Relaxed structures: TaSn3Se8

Sheets with different numbers of (100) layers were taken from layered TaSn3Se8, stacked as in the bulk. Indices refer to the conventional cell of the ordered crystal (C2/m). On the hexagonal axes of the simpler crystal in which Sn and Ta aren't told apart, (100) is of the type {0001}. Each sheet stands free in vacuum, and its atoms and in-plane lattice relaxed.

TaSn3Se8 (C2/m), relaxed in rev-vdW-DF2 (Quantum ESPRESSO):
{"group": "C2/m", "cell": {"a": 12.223, "b": 7.642, "c": 6.69, "beta": 90.67}, "sites": [["Se", "4i", 0.1264, 0, 0.3163], ["Se", "4i", 0.1306, 0.5, 0.3329], ["Se", "8j", 0.127, 0.2357, 0.8448], ["Sn", "2b", 0, 0.5, 0], ["Sn", "4h", 0, 0.249, 0.5], ["Ta", "2a", 0, 0, 0]]}

A sheet of TaSn3Se8 (C2/m), 1 layer, relaxed in r2SCAN+D3(BJ) (VASP):
12
Lattice="7.5919 0 0 0 6.6391 0 0 0 16.2226" pbc="T T F"
Se 3.796 4.448 6.53
Se 1.807 1.056 6.563
Se 5.785 1.056 6.563
Se 0 4.543 6.576
Ta 0 0 8.111
Sn 3.796 0 8.111
Sn 1.896 3.32 8.111
Sn 5.696 3.32 8.111
Se 0 2.097 9.647
Se 3.796 2.191 9.693
Se 1.807 5.583 9.66
Se 5.785 5.583 9.66

A sheet of TaSn3Se8 (C2/m), 1 layer, relaxed in rev-vdW-DF2 (Quantum ESPRESSO):
12
Lattice="7.6144 0 0 0 6.6648 0 0 0 16.2226" pbc="T T F"
Se 3.807 4.465 6.518
Se 1.8 1.051 6.554
Se 5.814 1.051 6.554
Se 0 4.572 6.563
Ta 0 0 8.111
Sn 3.807 0 8.111
Sn 1.898 3.332 8.111
Sn 5.716 3.332 8.111
Se 0 2.093 9.659
Se 3.807 2.2 9.705
Se 1.8 5.613 9.669
Se 5.814 5.613 9.669

A sheet of TaSn3Se8 (C2/m), 2 layers, relaxed in r2SCAN+D3(BJ) (VASP):
24
Lattice="7.6042 0 0 0 6.6395 0 0 0 22.2596" pbc="T T F"
Se 3.802 4.418 6.399
Se 1.741 0.981 6.499
Se 5.863 0.981 6.499
Se 0 4.579 6.526
Sn 3.802 0.024 7.918
Sn 1.9 3.258 7.932
Sn 5.705 3.258 7.932
Ta 0 6.57 8.316
Se 0 2.114 9.573
Se 3.802 2.178 9.563
Se 1.869 5.523 9.596
Se 5.735 5.523 9.596
Se 1.933 1.043 12.663
Se 5.671 1.043 12.663
Se 0 4.389 12.697
Se 3.802 4.453 12.687
Ta 3.802 6.636 13.944
Sn 1.902 3.308 14.328
Sn 5.702 3.308 14.328
Sn 0 6.543 14.342
Se 3.802 1.987 15.734
Se 2.061 5.586 15.761
Se 5.543 5.586 15.761
Se 0 2.149 15.86

A sheet of TaSn3Se8 (C2/m), 2 layers, relaxed in rev-vdW-DF2 (Quantum ESPRESSO):
24
Lattice="7.6371 0 0 0 6.6706 0 0 0 22.2596" pbc="T T F"
Se 3.819 4.434 6.387
Se 1.719 0.957 6.512
Se 5.918 0.957 6.512
Se 0 4.63 6.539
Sn 3.819 0.023 7.919
Sn 1.906 3.262 7.922
Sn 5.732 3.262 7.922
Ta 0 6.597 8.38
Se 0 2.123 9.603
Se 3.819 2.191 9.58
Se 1.874 5.545 9.629
Se 5.763 5.545 9.629
Se 1.944 1.052 12.631
Se 5.693 1.052 12.631
Se 0 4.406 12.68
Se 3.819 4.475 12.657
Ta 3.819 0 13.879
Sn 1.913 3.335 14.338
Sn 5.724 3.335 14.338
Sn 0 6.575 14.341
Se 3.819 1.967 15.72
Se 2.1 5.64 15.748
Se 5.537 5.64 15.748
Se 0 2.164 15.873
